Relaxed structures: FeNi5

Shear strain was applied to FeNi5 between [001] and [010]. The strain is the decrease of the right angle between them, in hundredths of a radian. Indices refer to the conventional cell of the ordered crystal (Pmmm). On the cubic axes of the simpler crystal in which Fe and Ni aren't told apart, [001] is of the type <110> and [010] is of the type <100>. Only the atoms relaxed in the strained cells.

FeNi5 (Pmmm), +1.12% shear strain between [001] and [010], spin-polarized, relaxed in PBEsol (VASP):
{"group": "P2/m", "cell": {"a": 3.474, "b": 2.458, "c": 7.379, "beta": 90.64}, "sites": [["Fe", "1h", 0.5, 0.5, 0.5], ["Ni", "1a", 0, 0, 0], ["Ni", "2m", 0, 0, 0.6677], ["Ni", "2n", 0.4998, 0.5, 0.1661]]}

FeNi5 (Pmmm), +2.25% shear strain between [001] and [010], spin-polarized, relaxed in PBEsol (VASP):
{"group": "P2/m", "cell": {"a": 3.474, "b": 2.458, "c": 7.38, "beta": 91.29}, "sites": [["Fe", "1h", 0.5, 0.5, 0.5], ["Ni", "1a", 0, 0, 0], ["Ni", "2m", 0, 0, 0.6677], ["Ni", "2n", 0.4995, 0.5, 0.1661]]}

FeNi5 (Pmmm), +3.38% shear strain between [001] and [010], spin-polarized, relaxed in PBEsol (VASP):
{"group": "P2/m", "cell": {"a": 3.475, "b": 2.458, "c": 7.38, "beta": 91.94}, "sites": [["Fe", "1h", 0.5, 0.5, 0.5], ["Ni", "1a", 0, 0, 0], ["Ni", "2m", 0.0001, 0, 0.6677], ["Ni", "2n", 0.4992, 0.5, 0.1661]]}
